Zn2Cu2Al (C2/m)

This crystal was modelled from Au2Cu2Al (C2/m) by replacing Au by Zn.

The geometry is from r2SCAN (500 eV cutoff) under symmetry constraints. Values from PBEsol follow a separate relaxation.

Computing times, on virtual CPUs of a shared AMD EPYC server
Method | k-points | One run
r2SCAN | 11×11×9 | 85 s on 1 CPU
PBEsol | 11×11×9 | 54 s on 1 CPU
r2SCAN+SOC | 11×11×9 | 89 s on 2 CPUs
HSE06 | 9×9×7 | 54 s on 4 CPUs
HISS+SOC | 9×9×7 | 1.7 min on 16 CPUs
One run is the wall time to compute the 5-atom cell from scratch, at fixed geometry with those k-points, plus any analysis of its bands, orbitals and charges, which differs between methods.

The plasma energy is the unscreened one, from the bands' slopes on the Fermi surface, which was sampled on a fine grid of its own, and not on the k-mesh. It is not the plasmon's energy, which is shifted by transitions between bands. Among metals that have been measured, Drude fits to optical data mostly come within 10% of such values for simple and noble metals. They are up to about 40% lower for transition metals and their compounds, and lower still for strongly correlated ones. The mean over directions is a root mean square. The resistivity is only the part that phonons cause in a perfect, ordered crystal, by the Boltzmann equation with harmonic phonons and no thermal expansion. In tests, half of 74 compounds measured 1.1 to 2 times r2SCAN's value, or 1.2 to 2.1 times PBEsol's, in part from their defects. A quarter measured more, carbides often several times as much, and a few about a third less than was computed. The mean over directions is the inverse of the mean conductivity, and is near a polycrystal's value.

Property | Method and value
Formation energy (eV/atom) | r2SCAN gives −0.098, PBEsol gives −0.098
Volume per atom (Å³) | r2SCAN gives 12.92, PBEsol gives 12.81
Resistivity from phonons at 300 K (mean over directions), in μΩ cm | r2SCAN gives 4.17, PBEsol gives 4.29
Drude plasma energy (mean over directions), in eV | r2SCAN gives 8.29, PBEsol gives 8.21

It has no band gap in r2SCAN. It has none in HSE06 or HISS+SOC either.

At 0 K, r2SCAN finds no imaginary vibration in a supercell of 160 atoms.

The crystal is monoclinic (C2/m). Its primitive cell in JSON:
{"lattice_angstrom": [[4.2477, -1.877, -0.2927], [4.2477, 1.877, -0.2927], [-4.123, 0.0, 4.3339]], "species": ["Al", "Cu", "Cu", "Zn", "Zn"], "fractional": [[0.0, 0.0, 0.0], [0.2027, 0.2027, 0.6026], [0.7973, 0.7973, 0.3974], [0.4058, 0.4058, 0.2076], [0.5942, 0.5942, 0.7924]]}